Relaxed structures: Ba2ZnSeO6

In Ba2ZnSeO6, a fraction x of the Ba atoms was replaced by Sr. Every composition used one cell of 10 atoms with 2 of these sites, and the atoms and the lattice relaxed.

Ba2ZnSeO6 (Fm-3m), relaxed in sX-LDA (VASP):
{"group": "Fm-3m", "cell": {"a": 7.803}, "sites": [["Ba", "8c", 0.25, 0.25, 0.25], ["O", "24e", 0, 0, 0.2723], ["Se", "4b", 0, 0, 0.5], ["Zn", "4a", 0, 0, 0]]}

BaSrZnSeO6 (F-43m), relaxed in PBEsol (our DFT code):
{"group": "F-43m", "cell": {"a": 7.835}, "sites": [["Ba", "4c", 0.25, 0.25, 0.25], ["O", "24f", 0, 0, 0.2665], ["Se", "4b", 0, 0, 0.5], ["Sr", "4d", 0.25, 0.25, 0.75], ["Zn", "4a", 0, 0, 0]]}

BaSrZnSeO6 (F-43m), relaxed in PBEsol+D3(BJ) (Quantum ESPRESSO):
{"group": "F-43m", "cell": {"a": 7.787}, "sites": [["Ba", "4c", 0.25, 0.25, 0.25], ["O", "24f", 0, 0, 0.2661], ["Se", "4b", 0, 0, 0.5], ["Sr", "4d", 0.25, 0.25, 0.75], ["Zn", "4a", 0, 0, 0]]}

BaSrZnSeO6 (F-43m), relaxed in mBEEF (VASP):
{"group": "F-43m", "cell": {"a": 7.913}, "sites": [["Ba", "4c", 0.25, 0.25, 0.25], ["O", "24f", 0, 0, 0.269], ["Se", "4b", 0, 0, 0.5], ["Sr", "4d", 0.25, 0.25, 0.75], ["Zn", "4a", 0, 0, 0]]}

BaSrZnSeO6 (F-43m), relaxed in sX-LDA (VASP):
{"group": "F-43m", "cell": {"a": 7.698}, "sites": [["Ba", "4c", 0.25, 0.25, 0.25], ["O", "24f", 0, 0, 0.2708], ["Se", "4b", 0, 0, 0.5], ["Sr", "4d", 0.25, 0.25, 0.75], ["Zn", "4a", 0, 0, 0]]}

Sr2ZnSeO6 (Fm-3m), unstable to distortion according to a learned potential, relaxed in PBEsol+D3(BJ) (Quantum ESPRESSO):
{"group": "Fm-3m", "cell": {"a": 7.664}, "sites": [["O", "24e", 0, 0, 0.2648], ["Se", "4b", 0, 0, 0.5], ["Sr", "8c", 0.25, 0.25, 0.25], ["Zn", "4a", 0, 0, 0]]}

Sr2ZnSeO6 (Fm-3m), unstable to distortion according to a learned potential, relaxed in sX-LDA (VASP):
{"group": "Fm-3m", "cell": {"a": 7.582}, "sites": [["O", "24e", 0, 0, 0.2692], ["Se", "4b", 0, 0, 0.5], ["Sr", "8c", 0.25, 0.25, 0.25], ["Zn", "4a", 0, 0, 0]]}
